PdAu7In4 (P-3m1)

This crystal was modelled from NiCu7In4 (P-3m1; itself made from Cu2In by substitution) by replacing Ni by Pd, then replacing Cu by Au.

The geometry is from r2SCAN (VASP, 500 eV cutoff) under symmetry constraints. Values from PBEsol (Quantum ESPRESSO) and the machine-learned potential MACE-MPA-0 follow a separate relaxation.

Computing times, on virtual CPUs of a shared Intel Xeon server
Method | k-points | One run
r2SCAN (VASP) | 8×8×3 | not given
r2SCAN (GPAW) | 8×8×3 | 13 min on 8 CPUs
PBEsol (Quantum ESPRESSO) | 8×8×3 | not given
LAK (VASP) | 8×8×3 | not given
MACE-MPA-0 | n/a | under 1 s on 1 CPU
One run is the wall time to compute the 12-atom cell from scratch, at fixed geometry with those k-points, plus any analysis of its bands, orbitals and charges, which differs between methods.

A machine-learned potential finds that this structure, once disturbed, distorts and gains at least 31 meV per atom. The density of states is a broadened average over interpolated bands, and can be 20% or more from the value at the Fermi level itself.

The crystal is trigonal (P-3m1). Its primitive cell in POSCAR format:
PdAu7In4
1.0
2.3513 4.0726 0
2.3513 -4.0726 0
0 0 -11.7052
Pd Au In
1 7 4
Direct
0 0 0.5
0 0 0.7467
0 0 0
0.6667 0.3333 0.8597
0.3333 0.6667 0.1403
0 0 0.2533
0.6667 0.3333 0.361
0.3333 0.6667 0.639
0.6667 0.3333 0.1124
0.3333 0.6667 0.8876
0.6667 0.3333 0.6038
0.3333 0.6667 0.3962

Property | r2SCAN | PBEsol | MACE-MPA-0
Formation energy (eV/atom) | −0.186 | −0.179 | −0.162
Volume per atom (Å³) | 18.68 | 18.07 | 19.26
Density of states within 0.4 eV of E_F (states/eV per atom) | 0.26 | 0.27 | n/a

It has no band gap in r2SCAN.

At 0 K, MACE-MPA-0 finds almost no stiffness against one strain.